Relaxed structures: LiNi2Sn

Films of LiNi2Sn with (110) faces were cut to different thicknesses. Each has the bulk's composition, and bare surfaces. The in-plane lattice was held at the bulk's, and all atoms relaxed.

The (110) surface of LiNi2Sn (Fm-3m), 4.2 Å film, relaxed in PBE:
8
Lattice="4.2491 0 0 0 6.0091 0 0 0 15.1245" pbc="T T F"
Li 2.125 3.005 5.99
Sn 2.125 0 6.272
Ni 0 1.256 6.919
Ni 0 4.753 6.919
Ni 2.125 1.749 8.206
Ni 2.125 4.26 8.206
Sn 0 3.005 8.852
Li 0 0 9.135

The (110) surface of LiNi2Sn (Fm-3m), 6.4 Å film, relaxed in PBE:
12
Lattice="4.2491 0 0 0 6.0091 0 0 0 17.2491" pbc="T T F"
Li 2.125 3.005 6.313
Sn 2.125 0 6.382
Ni 0 1.335 6.73
Ni 0 4.674 6.73
Li 0 0 8.625
Ni 2.125 1.467 8.625
Sn 0 3.005 8.625
Ni 2.125 4.542 8.625
Ni 0 1.335 10.519
Ni 0 4.674 10.519
Sn 2.125 0 10.867
Li 2.125 3.005 10.936

The (110) surface of LiNi2Sn (Fm-3m), 8.5 Å film, relaxed in PBE:
16
Lattice="4.2491 0 0 0 6.0091 0 0 0 19.3736" pbc="T T F"
Sn 2.125 0 6.204
Li 2.125 3.005 6.274
Ni 0 1.268 6.799
Ni 0 4.741 6.799
Ni 2.125 1.427 8.472
Ni 2.125 4.582 8.472
Sn 0 3.005 8.656
Li 0 0 8.869
Li 2.125 3.005 10.504
Sn 2.125 0 10.718
Ni 0 1.577 10.902
Ni 0 4.432 10.902
Ni 2.125 1.736 12.575
Ni 2.125 4.273 12.575
Li 0 0 13.099
Sn 0 3.005 13.17

The (110) surface of LiNi2Sn (Fm-3m), 10.6 Å film, relaxed in PBE:
20
Lattice="4.2491 0 0 0 6.0091 0 0 0 21.4982" pbc="T T F"
Sn 2.125 0 6.291
Li 2.125 3.005 6.277
Ni 0 1.277 6.787
Ni 0 4.732 6.787
Ni 2.125 1.46 8.533
Ni 2.125 4.549 8.533
Sn 0 3.005 8.614
Li 0 0 8.815
Sn 2.125 0 10.749
Ni 0 1.561 10.749
Li 2.125 3.005 10.749
Ni 0 4.449 10.749
Li 0 0 12.683
Sn 0 3.005 12.884
Ni 2.125 1.46 12.966
Ni 2.125 4.549 12.966
Ni 0 1.277 14.712
Ni 0 4.732 14.712
Sn 2.125 0 15.207
Li 2.125 3.005 15.221
